Relaxed structures: MnNiSe2O8

One point defect at a time was put into MnNiSe2O8: Mn-on-Se antisite; Ni interstitial. The perfect cell has 36 atoms. Its lattice was held, and the atoms relaxed.

MnNiSe2O8 (P-3m1), spin-polarized, not the ground state, relaxed in r2SCAN (our DFT code):
{"group": "P-3m1", "cell": {"a": 5.352, "c": 6.16}, "sites": [["Mn", "1b", 0, 0, 0.5], ["Ni", "1a", 0, 0, 0], ["O", "2d", "1/3", "2/3", 0.5634], ["O", "6i", 0.1624, 0.3247, 0.2223], ["Se", "2d", "1/3", "2/3", 0.3021]]}

MnNiSe2O8 (P-3m1), spin-polarized, not the ground state, relaxed in PBEsol (our DFT code):
{"group": "P-3m1", "cell": {"a": 5.363, "c": 6.074}, "sites": [["Mn", "1b", 0, 0, 0.5], ["Ni", "1a", 0, 0, 0], ["O", "2d", "1/3", "2/3", 0.5689], ["O", "6i", 0.1598, 0.3196, 0.2238], ["Se", "2d", "1/3", "2/3", 0.3026]]}

MnNiSe2O8 (started in P-3m1), spin-polarized, not the ground state, relaxed in r2SCAN+rVV10 (our DFT code):
{"group": "P-3", "cell": {"a": 5.34, "c": 6.105}, "sites": [["Mn", "1b", 0, 0, 0.5], ["Ni", "1a", 0, 0, 0], ["O", "2d", "1/3", "2/3", 0.5672], ["O", "6g", 0.162, 0.3245, 0.2227], ["Se", "2d", "1/3", "2/3", 0.3035]]}

MnNiSe2O8 (started in P-3m1), spin-polarized, not the ground state, relaxed in PBEsol+U (SIESTA):
{"group": "P-3", "cell": {"a": 5.398, "c": 6.243}, "sites": [["Mn", "1b", 0, 0, 0.5], ["Ni", "1a", 0, 0, 0], ["O", "2d", "1/3", "2/3", 0.5698], ["O", "6g", 0.1567, 0.8416, 0.2254], ["Se", "2d", "1/3", "2/3", 0.3047]]}

A neutral Mn-on-Se antisite in MnNiSe2O8 (P-3m1), 36-atom cell, spin-polarized, not the ground state, relaxed in r2SCAN (our DFT code):
{"group": "R3", "cell": {"a": 9.27, "c": 18.481}, "sites": [["Mn", "3a", 0, 0, 0.5678], ["Mn", "9b", 0.0068, 0.6668, 0.1682], ["Ni", "9b", 0.0018, 0.6668, 0.3324], ["O", "3a", 0, 0, 0.1447], ["O", "3a", 0, 0, 0.4815], ["O", "3a", 0, 0, 0.8113], ["O", "9b", 0.0002, 0.8256, 0.5919], ["O", "9b", 0.0005, 0.3336, 0.8545], ["O", "9b", 0.0012, 0.8298, 0.9252], ["O", "9b", 0.0018, 0.5052, 0.0745], ["O", "9b", 0.162, 0.8281, 0.7407], ["O", "9b", 0.1628, 0.6672, 0.9253], ["O", "9b", 0.1629, 0.8272, 0.0746], ["Se", "3a", 0, 0, 0.2317], ["Se", "3a", 0, 0, 0.8983], ["Se", "9b", 0.0011, 0.3338, 0.7675]]}

A neutral Mn-on-Se antisite in MnNiSe2O8 (P-3m1), 36-atom cell, spin-polarized, not the ground state, relaxed in PBEsol (our DFT code):
{"group": "R3", "cell": {"a": 9.289, "c": 18.221}, "sites": [["Mn", "3a", 0, 0, 0.2348], ["Mn", "9b", 0.0064, 0.6671, 0.8349], ["Ni", "9b", 0.0034, 0.6667, 0.9988], ["O", "3a", 0, 0, 0.1471], ["O", "3a", 0, 0, 0.4751], ["O", "3a", 0, 0, 0.8089], ["O", "9b", 0.0005, 0.3326, 0.8569], ["O", "9b", 0.0028, 0.508, 0.742], ["O", "9b", 0.158, 0.6667, 0.9249], ["O", "9b", 0.159, 0.8253, 0.4084], ["O", "9b", 0.1599, 0.6669, 0.591], ["O", "9b", 0.1599, 0.667, 0.2573], ["O", "9b", 0.1601, 0.8238, 0.7418], ["Se", "3a", 0, 0, 0.5638], ["Se", "3a", 0, 0, 0.8977], ["Se", "9b", 0.0012, 0.3343, 0.4348]]}

A neutral Mn-on-Se antisite in MnNiSe2O8 (P-3m1), 36-atom cell, spin-polarized, not the ground state, relaxed in r2SCAN+rVV10 (our DFT code):
{"group": "R3", "cell": {"a": 9.25, "c": 18.314}, "sites": [["Mn", "3a", 0, 0, 0.5673], ["Mn", "9b", 0.0068, 0.6667, 0.1681], ["Ni", "9b", 0.0019, 0.6668, 0.3324], ["O", "3a", 0, 0, 0.1434], ["O", "3a", 0, 0, 0.48], ["O", "3a", 0, 0, 0.81], ["O", "9b", 0, 0.8252, 0.5915], ["O", "9b", 0.0005, 0.3336, 0.8559], ["O", "9b", 0.001, 0.8296, 0.9251], ["O", "9b", 0.0021, 0.5053, 0.0747], ["O", "9b", 0.1613, 0.8278, 0.7411], ["O", "9b", 0.1626, 0.8274, 0.0747], ["O", "9b", 0.163, 0.6678, 0.9251], ["Se", "3a", 0, 0, 0.2312], ["Se", "3a", 0, 0, 0.8979], ["Se", "9b", 0.0012, 0.3338, 0.7681]]}

A neutral Mn-on-Se antisite in MnNiSe2O8 (P-3m1), 36-atom cell, spin-polarized, not the ground state, relaxed in PBEsol+U (SIESTA):
{"group": "R3", "cell": {"a": 9.349, "c": 18.73}, "sites": [["Mn", "3a", 0, 0, 0.2344], ["Mn", "9b", 0, 0.6719, 0.1676], ["Ni", "9b", 0.0019, 0.6671, 0.9989], ["O", "3a", 0, 0, 0.1482], ["O", "3a", 0, 0, 0.4755], ["O", "3a", 0, 0, 0.8089], ["O", "9b", 0.001, 0.8246, 0.5906], ["O", "9b", 0.0019, 0.8273, 0.259], ["O", "9b", 0.0022, 0.3335, 0.5233], ["O", "9b", 0.0065, 0.8274, 0.9239], ["O", "9b", 0.1585, 0.8235, 0.0756], ["O", "9b", 0.1592, 0.8203, 0.4082], ["O", "9b", 0.1615, 0.8197, 0.7421], ["Se", "3a", 0, 0, 0.5639], ["Se", "3a", 0, 0, 0.8973], ["Se", "9b", 0.0016, 0.3337, 0.4349]]}
